Relaxed structures: BeAg2TiSe4

Hydrostatic pressure was applied to BeAg2TiSe4. The atoms and the lattice relaxed at each pressure.

BeAg2TiSe4 (I-4), relaxed in LDA (VASP):
{"group": "I-4", "cell": {"a": 5.671, "c": 10.877}, "sites": [["Ag", "2a", 0, 0, 0], ["Ag", "2d", 0, 0.5, 0.75], ["Be", "2b", 0, 0, 0.5], ["Se", "8g", 0.2079, 0.2359, 0.3814], ["Ti", "2c", 0, 0.5, 0.25]]}

BeAg2TiSe4 (I-4), relaxed in CAM-B3LYP (our DFT code):
{"group": "I-4", "cell": {"a": 5.913, "c": 10.904}, "sites": [["Ag", "2a", 0, 0, 0], ["Ag", "2d", 0, 0.5, 0.75], ["Be", "2b", 0, 0, 0.5], ["Se", "8g", 0.1954, 0.239, 0.3798], ["Ti", "2c", 0, 0.5, 0.25]]}

BeAg2TiSe4 (I-4), at 1 GPa, relaxed in r2SCAN (our DFT code):
{"group": "I-4", "cell": {"a": 5.828, "c": 10.81}, "sites": [["Ag", "2a", 0, 0, 0], ["Ag", "2d", 0, 0.5, 0.75], ["Be", "2b", 0, 0, 0.5], ["Se", "8g", 0.2023, 0.2366, 0.3809], ["Ti", "2c", 0, 0.5, 0.25]]}

BeAg2TiSe4 (I-4), at 1 GPa, relaxed in PBEsol (our DFT code):
{"group": "I-4", "cell": {"a": 5.714, "c": 10.868}, "sites": [["Ag", "2a", 0, 0, 0], ["Ag", "2d", 0, 0.5, 0.75], ["Be", "2b", 0, 0, 0.5], ["Se", "8g", 0.2065, 0.2357, 0.3815], ["Ti", "2c", 0, 0.5, 0.25]]}

BeAg2TiSe4 (I-4), at 1 GPa, relaxed in HSE06 (our DFT code):
{"group": "I-4", "cell": {"a": 5.842, "c": 10.804}, "sites": [["Ag", "2a", 0, 0, 0], ["Ag", "2d", 0, 0.5, 0.75], ["Be", "2b", 0, 0, 0.5], ["Se", "8g", 0.1994, 0.2371, 0.3807], ["Ti", "2c", 0, 0.5, 0.25]]}

BeAg2TiSe4 (I-4), at 1 GPa, relaxed in CAM-B3LYP (our DFT code):
{"group": "I-4", "cell": {"a": 5.881, "c": 10.841}, "sites": [["Ag", "2a", 0, 0, 0], ["Ag", "2d", 0, 0.5, 0.75], ["Be", "2b", 0, 0, 0.5], ["Se", "8g", 0.1963, 0.2384, 0.3801], ["Ti", "2c", 0, 0.5, 0.25]]}

BeAg2TiSe4 (I-4), at 2 GPa, relaxed in r2SCAN (our DFT code):
{"group": "I-4", "cell": {"a": 5.801, "c": 10.75}, "sites": [["Ag", "2a", 0, 0, 0], ["Ag", "2d", 0, 0.5, 0.75], ["Be", "2b", 0, 0, 0.5], ["Se", "8g", 0.2029, 0.2361, 0.3811], ["Ti", "2c", 0, 0.5, 0.25]]}

BeAg2TiSe4 (I-4), at 2 GPa, relaxed in PBEsol (our DFT code):
{"group": "I-4", "cell": {"a": 5.688, "c": 10.816}, "sites": [["Ag", "2a", 0, 0, 0], ["Ag", "2d", 0, 0.5, 0.75], ["Be", "2b", 0, 0, 0.5], ["Se", "8g", 0.2069, 0.2353, 0.3817], ["Ti", "2c", 0, 0.5, 0.25]]}

BeAg2TiSe4 (I-4), at 2 GPa, relaxed in HSE06 (our DFT code):
{"group": "I-4", "cell": {"a": 5.813, "c": 10.743}, "sites": [["Ag", "2a", 0, 0, 0], ["Ag", "2d", 0, 0.5, 0.75], ["Be", "2b", 0, 0, 0.5], ["Se", "8g", 0.2001, 0.2367, 0.3809], ["Ti", "2c", 0, 0.5, 0.25]]}

BeAg2TiSe4 (I-4), at 2 GPa, relaxed in CAM-B3LYP (our DFT code):
{"group": "I-4", "cell": {"a": 5.851, "c": 10.78}, "sites": [["Ag", "2a", 0, 0, 0], ["Ag", "2d", 0, 0.5, 0.75], ["Be", "2b", 0, 0, 0.5], ["Se", "8g", 0.1971, 0.2379, 0.3803], ["Ti", "2c", 0, 0.5, 0.25]]}

BeAg2TiSe4 (I-4), at 3 GPa, relaxed in r2SCAN (our DFT code):
{"group": "I-4", "cell": {"a": 5.776, "c": 10.691}, "sites": [["Ag", "2a", 0, 0, 0], ["Ag", "2d", 0, 0.5, 0.75], ["Be", "2b", 0, 0, 0.5], ["Se", "8g", 0.2034, 0.2357, 0.3813], ["Ti", "2c", 0, 0.5, 0.25]]}

BeAg2TiSe4 (I-4), at 3 GPa, relaxed in PBEsol (our DFT code):
{"group": "I-4", "cell": {"a": 5.664, "c": 10.767}, "sites": [["Ag", "2a", 0, 0, 0], ["Ag", "2d", 0, 0.5, 0.75], ["Be", "2b", 0, 0, 0.5], ["Se", "8g", 0.2072, 0.2349, 0.3819], ["Ti", "2c", 0, 0.5, 0.25]]}

BeAg2TiSe4 (I-4), at 3 GPa, relaxed in LDA (VASP):
{"group": "I-4", "cell": {"a": 5.6, "c": 10.738}, "sites": [["Ag", "2a", 0, 0, 0], ["Ag", "2d", 0, 0.5, 0.75], ["Be", "2b", 0, 0, 0.5], ["Se", "8g", 0.2085, 0.2347, 0.382], ["Ti", "2c", 0, 0.5, 0.25]]}

BeAg2TiSe4 (I-4), at 3 GPa, relaxed in HSE06 (our DFT code):
{"group": "I-4", "cell": {"a": 5.787, "c": 10.684}, "sites": [["Ag", "2a", 0, 0, 0], ["Ag", "2d", 0, 0.5, 0.75], ["Be", "2b", 0, 0, 0.5], ["Se", "8g", 0.2008, 0.2363, 0.3811], ["Ti", "2c", 0, 0.5, 0.25]]}

BeAg2TiSe4 (I-4), at 3 GPa, relaxed in CAM-B3LYP (our DFT code):
{"group": "I-4", "cell": {"a": 5.824, "c": 10.723}, "sites": [["Ag", "2a", 0, 0, 0], ["Ag", "2d", 0, 0.5, 0.75], ["Be", "2b", 0, 0, 0.5], ["Se", "8g", 0.1978, 0.2375, 0.3805], ["Ti", "2c", 0, 0.5, 0.25]]}
